Relaxed structures: SrCaTi2O6

One point defect at a time was put into SrCaTi2O6: Ti-on-Ca antisite; Sr-on-Ca antisite. The perfect cell has 40 atoms. Its lattice was held, and the atoms relaxed.

A neutral Sr-on-Ca antisite in SrCaTi2O6 (I-42m), 40-atom cell, relaxed in PBEsol:
{"group": "I-4m2", "cell": {"a": 7.644, "c": 15.61}, "sites": [["Ca", "2b", 0, 0, 0.5], ["Ca", "2c", 0, 0.5, 0.25], ["Ca", "2d", 0, 0.5, 0.75], ["O", "8g", 0.2476, 0.2476, 0.5], ["O", "8h", 0.2404, 0.2596, 0.25], ["O", "8i", 0, 0.201, 0.3802], ["O", "8i", 0, 0.2115, 0.8754], ["O", "8i", 0, 0.2944, 0.6332], ["O", "8i", 0, 0.2956, 0.1261], ["Sr", "2a", 0, 0, 0], ["Sr", "4e", 0, 0, 0.2505], ["Sr", "4f", 0, 0.5, 0.5024], ["Ti", "16j", 0.2478, 0.2498, 0.3745]]}
